Computed properties of YSeF (P63mc)

YSeF was built from BiSeF (P63mc) by replacing Bi by Y.

We optimised the atoms and lattice with plane-wave r2SCAN in our DFT code, keeping the symmetry. We then ran the hybrid HSE06 (VASP) and RPA@r2SCAN (VASP) on the result. For comparison we relaxed it with PBEsol (our DFT code).

Computing times, on virtual CPUs of a shared AMD EPYC server
Method | k-points | One run
r2SCAN (our DFT code) | 7×7×3 | 23 s on 1 CPU
PBEsol (our DFT code) | 7×7×3 | 19 s on 1 CPU
SCAN (VASP) | 7×7×3 | not given
rMGGAC (VASP) | 7×7×3 | not given
HSE06 (VASP) | 4×4×2 | not given
DD-r2SCANH (our DFT code) | 4×4×2 | 61 s on 1 CPU
RPA@r2SCAN (VASP) | n/a | not given
One run is the wall time to compute the 6-atom cell from scratch, at fixed geometry with those k-points, plus any analysis of its bands, orbitals and charges, which differs between methods. One run of DD-r2SCANH (our DFT code) leaves out the run for its permittivity. The RPA's time for a cell covers about twenty starts of its program, on the primitive cell and several k-meshes, which count as one run.

The RPA's numerical error is about 5 meV per atom in a crystal with a clear gap and 15 in one without, or at times three times that, so it doesn't resolve smaller differences.

The crystal is hexagonal (P63mc). Its primitive cell in fractional coordinates:
a, b, c = 4.008, 4.008, 9.031 Å; α, β, γ = 90°, 90°, 120°
F 0 0 0.0723
F 0 0 0.5723
Se 0.3333 0.6667 0.3344
Se 0.6667 0.3333 0.8344
Y 0.3333 0.6667 0.0168
Y 0.6667 0.3333 0.5168

Y has 3 F at 2.37 and 4 Se at 2.84 to 2.87 Å.

Property | Method and value
Band gap (eV) | r2SCAN gives 2.88, HSE06 gives 3.52, PBEsol gives 2.38
Formation energy (eV/atom) | r2SCAN gives −3.105, PBEsol gives −2.790, RPA@r2SCAN gives −3.037
Volume per atom (Å³) | r2SCAN gives 20.94, PBEsol gives 20.38
Mean static permittivity | r2SCAN gives 12.0, PBEsol gives 12.8
Bulk modulus (GPa) | PBEsol gives 75
Harmonic-mean electron mass (m_e) | r2SCAN gives 1.160, PBEsol gives 1.093
Harmonic-mean hole mass (m_e) | r2SCAN gives 1.62, PBEsol gives 1.68
Mean electronic permittivity | r2SCAN gives 4.69, PBEsol gives 5.27

In r2SCAN the gap is indirect; the valence edge is mainly Se p; the conduction edge is mainly Y d.

At 0 K, r2SCAN finds no imaginary vibration at the zone centre.